Relaxed structures: CsRb2IrO4

One point defect at a time was put into CsRb2IrO4: O vacancy; O interstitial. The perfect cell has 32 atoms. Its lattice was held, and the atoms relaxed.

CsRb2IrO4 (I-4m2), spin-polarized, relaxed in r2SCAN:
{"group": "I-4m2", "cell": {"a": 6.604, "c": 7.686}, "sites": [["Cs", "2a", 0, 0, 0], ["Ir", "2c", 0, 0.5, 0.25], ["O", "8h", 0.1984, 0.3015, 0.25], ["Rb", "2b", 0, 0, 0.5], ["Rb", "2d", 0, 0.5, 0.75]]}

A neutral O vacancy in CsRb2IrO4 (I-4m2), 32-atom cell, spin-polarized, relaxed in r2SCAN:
31
Lattice="-6.6035 -6.6035 0 -6.6035 6.6035 0 -6.6035 0 -7.6864" pbc="T T T"
O -11.769 -2.474 -6.102
Ir -13.391 -3.117 -5.765
O -7.934 -1.972 -5.765
O -14.675 -1.833 -5.765
Rb -16.555 0.046 -5.765
Rb -9.893 -0.012 -5.765
O -14.543 1.981 -5.759
O -11.879 1.974 -5.765
Ir -13.209 3.304 -5.765
O -11.887 4.638 -5.771
O -7.432 1.863 -5.427
Cs -9.802 -3.278 -3.801
Cs -10.023 3.307 -3.804
Rb -6.645 -0.273 -3.683
Rb -13.275 0.196 -3.746
Rb -6.622 3.288 -2.187
O -11.276 -1.295 -1.993
O -4.647 1.322 -2.048
O -8.634 -1.341 -1.914
O -4.599 -1.317 -1.905
Ir -9.933 0.004 -1.912
Ir -3.305 0.028 -1.931
O -8.588 1.297 -1.939
O -8.564 5.332 -1.929
O -8.61 -5.233 -1.85
O -11.227 1.345 -1.795
Rb -6.59 -3.283 -1.656
Rb -9.632 3.343 -0.16
Rb -3.498 3.37 -0.097
Cs -6.609 0.118 -0.039
Cs -6.628 6.501 -0.042

A neutral O vacancy in CsRb2IrO4 (I-4m2), 32-atom cell, spin-polarized, relaxed in PBEsol (doubtful):
31
Lattice="-6.5527 -6.5527 0 -6.5527 6.5527 0 -6.5527 0 -7.6045" pbc="T T T"
O -11.653 -2.452 -6.002
Ir -13.295 -3.086 -5.703
O -7.876 -1.953 -5.703
O -14.581 -1.801 -5.703
Rb -16.43 0.048 -5.703
Rb -9.815 -0.014 -5.703
O -14.436 1.958 -5.696
O -11.779 1.95 -5.703
Ir -13.105 3.276 -5.703
O -11.787 4.607 -5.71
O -7.377 1.824 -5.405
Cs -9.95 3.286 -3.759
Cs -9.712 -3.25 -3.748
Rb -6.596 -0.264 -3.651
Rb -13.178 0.188 -3.71
Rb -6.571 3.263 -2.21
O -11.192 -1.296 -1.97
O -4.618 1.323 -2.028
O -8.554 -1.333 -1.9
O -4.579 -1.314 -1.893
Ir -9.856 0.007 -1.891
Ir -3.283 0.027 -1.912
O -8.515 1.302 -1.91
O -8.497 5.277 -1.902
O -8.534 -5.19 -1.832
O -11.152 1.342 -1.774
Rb -6.54 -3.258 -1.593
Rb -9.565 3.32 -0.152
Rb -3.464 3.349 -0.092
Cs -6.58 6.435 -0.054
Cs -6.563 0.12 -0.043

A neutral O interstitial in CsRb2IrO4 (I-4m2), 32-atom cell, spin-polarized, relaxed in r2SCAN:
33
Lattice="-6.6035 -6.6035 0 -6.6035 6.6035 0 -6.6035 0 -7.6864" pbc="T T T"
Rb -16.448 -3.218 -7.647
Rb -16.572 0.049 -6.085
O -11.944 -4.541 -5.912
O -7.981 -1.952 -5.947
O -14.589 2.035 -5.925
Ir -13.272 3.336 -5.888
O -11.959 4.641 -5.899
Ir -13.256 -3.25 -5.773
O -11.982 2.025 -5.751
O -7.957 2.04 -5.761
O -14.571 -1.939 -5.712
O -11.955 -1.934 -5.735
Rb -9.968 0.05 -5.577
Cs -9.888 -3.272 -3.96
Rb -6.702 -0.076 -4.012
Rb -13.265 0.07 -3.946
Cs -10.007 3.352 -3.922
O -4.029 0.541 -3.514
O -8.555 -5.287 -2.108
Rb -6.625 -3.295 -1.984
O -8.614 -1.306 -1.986
Ir -9.926 0.006 -1.987
Ir -3.29 -0.026 -1.987
O -11.233 1.314 -1.987
O -8.606 1.313 -2.031
Rb -6.659 3.343 -1.988
O -8.613 5.296 -1.986
O -4.633 -1.364 -1.866
O -11.232 -1.314 -1.942
O -3.859 0.715 -0.461
Cs -6.668 -6.517 -0.051
Rb -3.385 -3.258 -0.027
Cs -6.648 -0.031 -0.014

A neutral O interstitial in CsRb2IrO4 (I-4m2), 32-atom cell, spin-polarized, relaxed in PBEsol:
33
Lattice="-6.5527 -6.5527 0 -6.5527 6.5527 0 -6.5527 0 -7.6045" pbc="T T T"
Rb -16.312 -3.194 -7.569
Rb -16.444 0.047 -6.028
O -11.838 -4.514 -5.865
O -7.925 -1.925 -5.896
O -14.488 2.011 -5.871
Ir -13.168 3.309 -5.827
O -11.852 4.611 -5.837
Ir -13.152 -3.228 -5.708
O -11.854 -1.908 -5.665
O -11.882 1.995 -5.673
O -7.901 2.009 -5.699
O -14.471 -1.919 -5.638
Rb -9.89 0.049 -5.511
Rb -6.647 -0.086 -3.965
Cs -9.801 -3.244 -3.927
Rb -13.165 0.071 -3.899
Cs -9.93 3.319 -3.88
O -4.007 0.565 -3.492
O -8.483 -5.228 -2.072
Rb -6.571 -3.273 -1.96
O -8.534 -1.31 -1.966
Ir -9.846 0.002 -1.966
Ir -3.274 -0.017 -1.966
O -11.154 1.31 -1.966
O -8.526 1.309 -2.01
Rb -6.613 3.322 -1.966
O -8.546 5.254 -1.962
O -4.617 -1.36 -1.858
O -11.153 -1.318 -1.922
O -3.861 0.722 -0.444
Cs -6.609 -6.467 -0.05
Rb -3.361 -3.231 -0.032
Cs -6.601 -0.042 -0.004
